Relaxed structures: HfTaC2

In HfTaC2, every C atom was replaced by B, Si or Ge. Each began in the structure of HfTaC2, and the atoms and the lattice relaxed within its symmetry.

HfTaC2 (P4/mmm), relaxed in rev-vdW-DF2 (CP2K):
{"group": "P4/mmm", "cell": {"a": 3.201, "c": 4.516}, "sites": [["C", "1b", 0, 0, 0.5], ["C", "1c", 0.5, 0.5, 0], ["Hf", "1d", 0.5, 0.5, 0.5], ["Ta", "1a", 0, 0, 0]]}

HfTaB2 (P4/mmm), relaxed in LDA (GPAW):
{"group": "P4/mmm", "cell": {"a": 3.275, "c": 4.63}, "sites": [["B", "1b", 0, 0, 0.5], ["B", "1c", 0.5, 0.5, 0], ["Hf", "1d", 0.5, 0.5, 0.5], ["Ta", "1a", 0, 0, 0]]}

HfTaB2 (P4/mmm), relaxed in rev-vdW-DF2 (CP2K):
{"group": "P4/mmm", "cell": {"a": 3.313, "c": 4.684}, "sites": [["B", "1b", 0, 0, 0.5], ["B", "1c", 0.5, 0.5, 0], ["Hf", "1d", 0.5, 0.5, 0.5], ["Ta", "1a", 0, 0, 0]]}

HfTaSi2 (P4/mmm), relaxed in PBEsol (VASP):
{"group": "P4/mmm", "cell": {"a": 3.675, "c": 5.186}, "sites": [["Hf", "1d", 0.5, 0.5, 0.5], ["Si", "1b", 0, 0, 0.5], ["Si", "1c", 0.5, 0.5, 0], ["Ta", "1a", 0, 0, 0]]}

HfTaSi2 (P4/mmm), relaxed in LDA (GPAW):
{"group": "P4/mmm", "cell": {"a": 3.65, "c": 5.151}, "sites": [["Hf", "1d", 0.5, 0.5, 0.5], ["Si", "1b", 0, 0, 0.5], ["Si", "1c", 0.5, 0.5, 0], ["Ta", "1a", 0, 0, 0]]}

HfTaSi2 (P4/mmm), relaxed in rev-vdW-DF2 (CP2K):
{"group": "P4/mmm", "cell": {"a": 3.703, "c": 5.226}, "sites": [["Hf", "1d", 0.5, 0.5, 0.5], ["Si", "1b", 0, 0, 0.5], ["Si", "1c", 0.5, 0.5, 0], ["Ta", "1a", 0, 0, 0]]}

HfTaGe2 (P4/mmm), relaxed in LDA (GPAW):
{"group": "P4/mmm", "cell": {"a": 3.704, "c": 5.229}, "sites": [["Ge", "1b", 0, 0, 0.5], ["Ge", "1c", 0.5, 0.5, 0], ["Hf", "1d", 0.5, 0.5, 0.5], ["Ta", "1a", 0, 0, 0]]}

HfTaGe2 (P4/mmm), relaxed in rev-vdW-DF2 (CP2K):
{"group": "P4/mmm", "cell": {"a": 3.779, "c": 5.334}, "sites": [["Ge", "1b", 0, 0, 0.5], ["Ge", "1c", 0.5, 0.5, 0], ["Hf", "1d", 0.5, 0.5, 0.5], ["Ta", "1a", 0, 0, 0]]}

HfTaB2 (P4/mmm), held on the lattice of HfTaC2, relaxed in LDA (GPAW):
{"group": "P4/mmm", "cell": {"a": 3.176, "c": 4.481}, "sites": [["B", "1b", 0, 0, 0.5], ["B", "1c", 0.5, 0.5, 0], ["Hf", "1d", 0.5, 0.5, 0.5], ["Ta", "1a", 0, 0, 0]]}

HfTaB2 (P4/mmm), held on the lattice of HfTaC2, relaxed in rev-vdW-DF2 (CP2K):
{"group": "P4/mmm", "cell": {"a": 3.201, "c": 4.516}, "sites": [["B", "1b", 0, 0, 0.5], ["B", "1c", 0.5, 0.5, 0], ["Hf", "1d", 0.5, 0.5, 0.5], ["Ta", "1a", 0, 0, 0]]}
